Computed properties of Fe5AlSi4 (P4/mmm)

The starting structure is a calculated one from the Alexandria database (agm006112528).

Method
We optimised the atoms and lattice with plane-wave r2SCAN in VASP, keeping the symmetry. We then ran the hybrid HSE06 (VASP) and PBEsol+SOC (VASP) on the result. For comparison we relaxed it with PBEsol (VASP).

Computing times, on virtual CPUs of a shared Intel Xeon server
Method | k-points | One run
r2SCAN (VASP) | 11×11×2 | not given
r2SCAN (GPAW) | 11×11×2 | 4.3 min on 4 CPUs
PBEsol (VASP) | 11×11×2 | not given
PBEsol+SOC (VASP) | 11×11×2 | not given
OFR2 (VASP) | 11×11×2 | not given
HSE06 (VASP) | 16×16×4 | not given
PBEsol+DMFT (w2dynamics) | 12×12×2 | not given
One run is the wall time to compute the 10-atom cell from scratch, at fixed geometry with those k-points, plus any analysis of its bands, orbitals and charges, which differs between methods. HSE06 (VASP) takes its exact exchange from every second k-point along each axis. DMFT's k-points and times are for primitive cells, which can have fewer atoms, and one run covers its bands and all the iterations of its loop.

The properties listed below are for a state with no moment on Fe. HSE06 tends to make a metal's bands too wide and its moments too large, so a GGA is often nearer to measurement. The density of states is a broadened average over interpolated bands, and can be 20% or more from the value at the Fermi level itself.

Structure
The crystal is tetragonal, P4/mmm (No. 123), with a = 2.745 Å, c = 13.773 Å. Its sites are Al 1d (1/2, 1/2, 1/2); Si 2h (1/2, 1/2, 0.0995), 2h (1/2, 1/2, 0.2998); Fe 1a (0, 0, 0), 2g (0, 0, 0.1959), 2g (0, 0, 0.3908).

Stability
At 0 K, the machine-learned potential PET-OMat-S finds no imaginary vibration in a supercell of 40 atoms.

Properties
Property | r2SCAN | HSE06 | PBEsol | PBEsol+SOC
Formation energy (eV/atom) | −0.294 | n/a | −0.627 | n/a
Volume per atom (Å³) | 10.37 | n/a | 10.42 | n/a
Density of states at E_F (states/eV per atom) | 0.23 | 0.12 | 0.35 | 0.35

It has no band gap in r2SCAN, and the states at the Fermi level are mainly Fe d. It has none in HSE06 either. In GPAW, r2SCAN gives a formation energy of −0.242 eV/atom. Dynamical mean-field theory (PBEsol+DMFT in w2dynamics; U = 6.6 eV and J = 0.82 eV on Fe d) describes the paramagnet at 600 K. Such results depend on U and J. The paramagnet is a Fermi liquid. It has a mass enhancement of 1.3 and no large unscreened d moment.